Relaxed structures: NbAl3

In NbAl3, every Al atom was replaced by Ni, Ga or Pd. Each began in the structure of NbAl3, and the atoms and the lattice relaxed within its symmetry.

NbPd3 (I4/mmm), relaxed in PBE (VASP):
{"group": "I4/mmm", "cell": {"a": 3.93, "c": 8.067}, "sites": [["Nb", "2a", 0, 0, 0], ["Pd", "2b", 0, 0, 0.5], ["Pd", "4d", 0, 0.5, 0.25]]}

NbPd3 (I4/mmm), relaxed in LAK (VASP):
{"group": "I4/mmm", "cell": {"a": 3.995, "c": 8.21}, "sites": [["Nb", "2a", 0, 0, 0], ["Pd", "2b", 0, 0, 0.5], ["Pd", "4d", 0, 0.5, 0.25]]}

NbPd3 (I4/mmm), held on the lattice of NbAl3, relaxed in PBE (VASP):
{"group": "I4/mmm", "cell": {"a": 3.85, "c": 8.631}, "sites": [["Nb", "2a", 0, 0, 0], ["Pd", "2b", 0, 0, 0.5], ["Pd", "4d", 0, 0.5, 0.25]]}

NbPd3 (I4/mmm), held on the lattice of NbAl3, relaxed in LDA (SIESTA):
{"group": "I4/mmm", "cell": {"a": 3.794, "c": 8.515}, "sites": [["Nb", "2a", 0, 0, 0], ["Pd", "2b", 0, 0, 0.5], ["Pd", "4d", 0, 0.5, 0.25]]}
